Ga3Al3As5Sb (Cm)

The starting structure is that of GaAs (F-43m), with 1/6 of the As replaced by Sb and 1/2 of the Ga replaced by Al in one ordered arrangement.

r2SCAN: meta-GGA DFT (VASP), gave the structure
HSE06@PBE: hybrid DFT (GPAW), at the r2SCAN geometry
PBE: plane-wave DFT (GPAW), relaxed for itself

Computing times, on virtual CPUs of a shared server
Method | k-points | One run
r2SCAN (VASP) | 6×4×6 | not given
r2SCAN (GPAW) | 6×4×6 | 22 min on 8 CPUs
PBE (GPAW) | 6×4×6 | 4.4 min on 8 CPUs
mBJ (VASP) | 6×4×6 | not given
HSE06@PBE (GPAW) | 3×2×3 | 5.8 min on 2 CPUs
One run is the wall time to compute the 12-atom cell from scratch, at fixed geometry with those k-points, plus any analysis of its bands, orbitals and charges, which differs between methods.

data_Ga3Al3As5Sb
_symmetry_space_group_name_H-M 'Cm'
_symmetry_Int_Tables_number 8
_cell_length_a 21.141
_cell_length_b 4.072
_cell_length_c 7.046
_cell_angle_alpha 90
_cell_angle_beta 109.46
_cell_angle_gamma 90
loop_
_atom_site_label
_atom_site_fract_x
_atom_site_fract_y
_atom_site_fract_z
Al1 0.9997 0 0.0015
Al2 0.1715 0 0.4886
Al3 0.3322 0 0.9991
Ga1 0.4936 0 0.4925
Ga2 0.669 0 0.0151
Ga3 0.8345 0 0.5026
As1 0.1246 0 0.124
As2 0.793 0 0.1294
As3 0.957 0 0.6267
As4 0.2939 0 0.6257
As5 0.4564 0 0.1199
Sb1 0.6246 0 0.6248

Property | Method and value
Band gap (eV) | r2SCAN gives 0.92, HSE06@PBE gives 1.27, PBE gives 0.40
Formation energy (eV/atom) | r2SCAN gives −0.468, PBE gives −0.355
Volume per atom (Å³) | r2SCAN gives 23.83, PBE gives 24.77
Harmonic-mean electron mass (m_e) | r2SCAN gives 0.119, PBE gives 0.050
Harmonic-mean hole mass (m_e) | r2SCAN gives 0.19, PBE gives 0.12

In r2SCAN the gap is direct; the valence edge is mainly Sb p and As p; the conduction edge is mainly Ga s and As s.

At 0 K, the machine-learned potential MACE-MPA-0+D3(BJ) finds no imaginary vibration in a supercell of 24 atoms.